Computed properties of NbP4 (C2/c)

This crystal was modelled from VP4 (C2/c) by replacing V by Nb.

How was it computed?
Structure relaxed by r2SCAN in the program VASP. Relaxed separately: the machine-learned potential PET-OMAD-S.

Computing times, on virtual CPUs of a shared AMD EPYC server
Method | k-points | One run
r2SCAN (VASP) | 8×8×6 | not given
r2SCAN (GPAW) | 8×8×6 | 5.1 min on 8 CPUs
mBEEF (VASP) | 8×8×6 | not given
PET-OMAD-S | n/a | under 1 s on 1 CPU
PBEsol+DMFT (w2dynamics) | 8×6×8 | not given
One run is the wall time to compute the 10-atom cell from scratch, at fixed geometry with those k-points, plus any analysis of its bands, orbitals and charges, which differs between methods. DMFT's k-points and times are for primitive cells, which can have fewer atoms, and one run covers its bands and all the iterations of its loop.

The formation energy's elemental references include orthorhombic P. The density of states is a broadened average over interpolated bands, and can be 20% or more from the value at the Fermi level itself.

Where are the atoms?
data_NbP4
_symmetry_space_group_name_H-M 'C2/c'
_symmetry_Int_Tables_number 15
_cell_length_a 5.395
_cell_length_b 11.484
_cell_length_c 5.993
_cell_angle_alpha 90
_cell_angle_beta 110.79
_cell_angle_gamma 90
loop_
_atom_site_label
_atom_site_fract_x
_atom_site_fract_y
_atom_site_fract_z
P1 0.2823 0.0941 0.185
P2 0.2207 0.2722 0.3118
Nb1 0 0.0627 0.75

What is known of its stability?
At 0 K, PET-OMAD-S finds no imaginary vibration in a supercell of 80 atoms.

What does the calculation predict?
Property | r2SCAN | PET-OMAD-S
Formation energy (eV/atom) | −0.423 | −0.442
Volume per atom (Å³) | 17.36 | 17.02
Bulk modulus (GPa) | n/a | 124
Density of states within 0.4 eV of E_F (states/eV per atom) | 0.40 | n/a

It has no band gap in r2SCAN, and the states at the Fermi level are mainly Nb d. Dynamical mean-field theory (PBEsol+DMFT in w2dynamics; U = 3 eV and J = 0.48 eV on Nb d; a static U of 2 eV on P p) describes the paramagnet at 600 K. Such results depend on U and J, and some true Mott insulators stay metals. The paramagnet is a Fermi liquid. It has a mass enhancement of 1.2 and no large unscreened d moment.